Pb5S6 (C2/m)

Pb5S6 was built from Sn5S6 (C2/m) by replacing Sn by Pb.

The geometry is from PBEsol (VASP, 500 eV cutoff) under symmetry constraints. Single-point runs followed with mTASK (VASP). Values from r2SCAN (VASP) follow a separate relaxation.

Computing times, on virtual CPUs of a shared Intel Xeon server
Method | k-points | One run
PBEsol (VASP) | 5×5×5 | 4.8 min on 2 CPUs
r2SCAN (VASP) | 5×5×5 | 2.5 min on 8 CPUs
mTASK (VASP) | 5×5×5 | 3.1 min on 4 CPUs
HSE06 (VASP) | 3×3×3 | 13 min on 16 CPUs
One run is the wall time to compute the 11-atom cell from scratch, at fixed geometry with those k-points, plus any analysis of its bands, orbitals and charges, which differs between methods.

The formation energy's elemental references include the S8 molecule. mTASK is a more strongly nonlocal form of the meta-GGA TASK, made for the gaps of low-dimensional materials. The density of states is a broadened average over interpolated bands, and can be 20% or more from the value at the Fermi level itself.

The crystal is monoclinic (C2/m). Its primitive cell in extended XYZ format, in Å:
11
Lattice="3.5331 -6.1002 -0.0205 3.5331 6.1002 -0.0205 -2.261 0 6.6868" pbc="T T T"
S 0.016 0 4.939
S 4.789 0 1.707
S 1.152 2.105 1.609
S 3.653 -2.105 5.036
S 3.653 2.105 5.036
S 1.152 -2.105 1.609
Pb 0 0 0
Pb 3.533 -1.985 -0.021
Pb 3.533 1.985 -0.021
Pb 2.403 -4.069 3.323
Pb 2.403 4.069 3.323

Method | Formation energy (eV/atom) | Volume per atom (Å³) | Density of states within 0.4 eV of E_F (states/eV per atom)
PBEsol | −0.395 | 26.15 | 0.49
r2SCAN | −0.501 | 27.09 | 0.49
mTASK | n/a | n/a | 0.41

It has no band gap in PBEsol, and the states at the Fermi level are mainly S p and Pb s. The machine-learned potential PET-MAD-S 1.6 has no result, as it relaxes the parent to another structure.